Relaxed structures: Li4AuCuSb2

Biaxial strain was applied to Li4AuCuSb2 in the (0001) plane. Positive strain is tensile. Indices refer to the conventional cell of the ordered crystal (R3m). On the cubic axes of the simpler crystal in which Cu and Au aren't told apart, (0001) is of the type {111}. The atoms and the rest of the lattice relaxed, so that the only stress is the imposed one.

Li4AuCuSb2 (R3m), +1% biaxial strain in the (0001) plane, relaxed in PBEsol:
{"group": "R3m", "cell": {"a": 4.558, "c": 22.016}, "sites": [["Au", "3a", 0, 0, 0.6241], ["Cu", "3a", 0, 0, 0.1259], ["Li", "3a", 0, 0, 0.2484], ["Li", "3a", 0, 0, 0.3712], ["Li", "3a", 0, 0, 0.7513], ["Li", "3a", 0, 0, 0.878], ["Sb", "3a", 0, 0, 0.0052], ["Sb", "3a", 0, 0, 0.496]]}

Li4AuCuSb2 (R3m), +2% biaxial strain in the (0001) plane, relaxed in PBEsol:
{"group": "R3m", "cell": {"a": 4.603, "c": 21.957}, "sites": [["Au", "3a", 0, 0, 0.6246], ["Cu", "3a", 0, 0, 0.1258], ["Li", "3a", 0, 0, 0.2483], ["Li", "3a", 0, 0, 0.371], ["Li", "3a", 0, 0, 0.7512], ["Li", "3a", 0, 0, 0.8779], ["Sb", "3a", 0, 0, 0.0051], ["Sb", "3a", 0, 0, 0.4961]]}

Li4AuCuSb2 (R3m), +3% biaxial strain in the (0001) plane, relaxed in PBEsol:
{"group": "R3m", "cell": {"a": 4.648, "c": 21.906}, "sites": [["Au", "3a", 0, 0, 0.375], ["Cu", "3a", 0, 0, 0.8744], ["Li", "3a", 0, 0, 0.1222], ["Li", "3a", 0, 0, 0.2489], ["Li", "3a", 0, 0, 0.629], ["Li", "3a", 0, 0, 0.7518], ["Sb", "3a", 0, 0, 0.5038], ["Sb", "3a", 0, 0, 0.9949]]}

Li4AuCuSb2 (R3m), +3% biaxial strain in the (0001) plane, other dimensions held, relaxed in PBEsol:
{"group": "R3m", "cell": {"a": 4.648, "c": 22.083}, "sites": [["Au", "3a", 0, 0, 0.3752], ["Cu", "3a", 0, 0, 0.8745], ["Li", "3a", 0, 0, 0.1221], ["Li", "3a", 0, 0, 0.249], ["Li", "3a", 0, 0, 0.6288], ["Li", "3a", 0, 0, 0.7517], ["Sb", "3a", 0, 0, 0.5037], ["Sb", "3a", 0, 0, 0.9949]]}
